Relaxed structures: RuNi8

One point defect at a time was put into RuNi8: Ni vacancy (next to 10 Ni and 2 Ru); Ru-on-Ni antisite (next to 11 Ni and 1 Ru). The perfect cell has 27 atoms. Its lattice was held, and the atoms relaxed.

RuNi8 (I4/mmm), spin-polarized, relaxed in r2SCAN+rVV10:
{"group": "I4/mmm", "cell": {"a": 7.45, "c": 3.527}, "sites": [["Ni", "8h", 0.1683, 0.1683, 0.5], ["Ni", "8i", 0, 0.3357, 0], ["Ru", "2a", 0, 0, 0]]}

A neutral Ni vacancy (next to 10 Ni and 2 Ru) in RuNi8 (I4/mmm), 27-atom cell, spin-polarized, relaxed in r2SCAN:
{"group": "Fmm2", "cell": {"a": 10.572, "b": 10.62, "c": 10.572}, "sites": [["Ni", "4a", 0, 0, 0.6678], ["Ni", "8c", 0, 0.1669, 0.1692], ["Ni", "8c", 0, 0.1678, 0.8323], ["Ni", "8d", 0.1658, 0, 0.1706], ["Ni", "8d", 0.1679, 0, 0.8324], ["Ni", "8d", 0.1702, 0, 0.499], ["Ni", "16e", 0.1675, 0.1675, 0.0008], ["Ni", "16e", 0.1676, 0.1668, 0.6674], ["Ni", "16e", 0.1682, 0.1653, 0.3321], ["Ru", "4a", 0, 0, 0.002], ["Ru", "8c", 0, 0.1606, 0.4949]]}

A neutral Ni vacancy (next to 10 Ni and 2 Ru) in RuNi8 (I4/mmm), 27-atom cell, spin-polarized, relaxed in PBEsol:
{"group": "Fmm2", "cell": {"a": 10.519, "b": 10.521, "c": 10.519}, "sites": [["Ni", "4a", 0, 0, 0.6676], ["Ni", "8c", 0, 0.1674, 0.1677], ["Ni", "8c", 0, 0.1675, 0.8329], ["Ni", "8d", 0.1648, 0, 0.1697], ["Ni", "8d", 0.1674, 0, 0.4991], ["Ni", "8d", 0.1679, 0, 0.8327], ["Ni", "16e", 0.1663, 0.1651, 0.3326], ["Ni", "16e", 0.1674, 0.1669, 0.0002], ["Ni", "16e", 0.1678, 0.1664, 0.6677], ["Ru", "4a", 0, 0, 0.0014], ["Ru", "8c", 0, 0.1621, 0.4963]]}

A neutral Ni vacancy (next to 10 Ni and 2 Ru) in RuNi8 (I4/mmm), 27-atom cell, spin-polarized, relaxed in r2SCAN+rVV10:
{"group": "Fmm2", "cell": {"a": 10.535, "b": 10.58, "c": 10.535}, "sites": [["Ni", "4a", 0, 0, 0.668], ["Ni", "8c", 0, 0.1668, 0.1695], ["Ni", "8c", 0, 0.1677, 0.8322], ["Ni", "8d", 0.1656, 0, 0.1708], ["Ni", "8d", 0.1678, 0, 0.8323], ["Ni", "8d", 0.1704, 0, 0.4991], ["Ni", "16e", 0.1674, 0.1676, 0.0008], ["Ni", "16e", 0.1677, 0.1668, 0.6674], ["Ni", "16e", 0.1682, 0.1653, 0.332], ["Ru", "4a", 0, 0, 0.002], ["Ru", "8c", 0, 0.1603, 0.4947]]}

A neutral Ru-on-Ni antisite (next to 11 Ni and 1 Ru) in RuNi8 (I4/mmm), 27-atom cell, spin-polarized, relaxed in r2SCAN:
{"group": "Imm2", "cell": {"a": 7.475, "b": 10.62, "c": 7.475}, "sites": [["Ni", "2a", 0, 0, 0.333], ["Ni", "4c", 0.1644, 0.5, 0.5012], ["Ni", "4c", 0.1663, 0.5, 0.1686], ["Ni", "4c", 0.1677, 0.5, 0.8311], ["Ni", "4d", 0, 0.3338, 0.3359], ["Ni", "4d", 0, 0.3346, 0.6648], ["Ni", "8e", 0.1653, 0.1684, 0.4991], ["Ni", "8e", 0.1686, 0.167, 0.1676], ["Ni", "8e", 0.1695, 0.1675, 0.8328], ["Ru", "2a", 0, 0, 0.0024], ["Ru", "2a", 0, 0, 0.6624], ["Ru", "4d", 0, 0.3334, 0.0004]]}

A neutral Ru-on-Ni antisite (next to 11 Ni and 1 Ru) in RuNi8 (I4/mmm), 27-atom cell, spin-polarized, relaxed in PBEsol:
{"group": "Imm2", "cell": {"a": 7.438, "b": 10.521, "c": 7.438}, "sites": [["Ni", "2a", 0, 0, 0.3332], ["Ni", "4c", 0.1646, 0.5, 0.5001], ["Ni", "4c", 0.1666, 0.5, 0.1676], ["Ni", "4c", 0.1667, 0.5, 0.8316], ["Ni", "4d", 0, 0.333, 0.3349], ["Ni", "4d", 0, 0.334, 0.6649], ["Ni", "8e", 0.1659, 0.1666, 0.4996], ["Ni", "8e", 0.1672, 0.1661, 0.1673], ["Ni", "8e", 0.1686, 0.1689, 0.8333], ["Ru", "2a", 0, 0, 0.6685], ["Ru", "2a", 0, 0, 0.9986], ["Ru", "4d", 0, 0.3335, 0.0001]]}

A neutral Ru-on-Ni antisite (next to 11 Ni and 1 Ru) in RuNi8 (I4/mmm), 27-atom cell, spin-polarized, relaxed in r2SCAN+rVV10:
{"group": "Imm2", "cell": {"a": 7.45, "b": 10.58, "c": 7.45}, "sites": [["Ni", "2a", 0, 0, 0.333], ["Ni", "4c", 0.1643, 0.5, 0.5011], ["Ni", "4c", 0.1663, 0.5, 0.1687], ["Ni", "4c", 0.1678, 0.5, 0.831], ["Ni", "4d", 0, 0.3337, 0.336], ["Ni", "4d", 0, 0.3345, 0.6647], ["Ni", "8e", 0.1653, 0.1683, 0.4991], ["Ni", "8e", 0.1687, 0.167, 0.1677], ["Ni", "8e", 0.1697, 0.1677, 0.8328], ["Ru", "2a", 0, 0, 0.0021], ["Ru", "2a", 0, 0, 0.6627], ["Ru", "4d", 0, 0.3334, 0.0003]]}
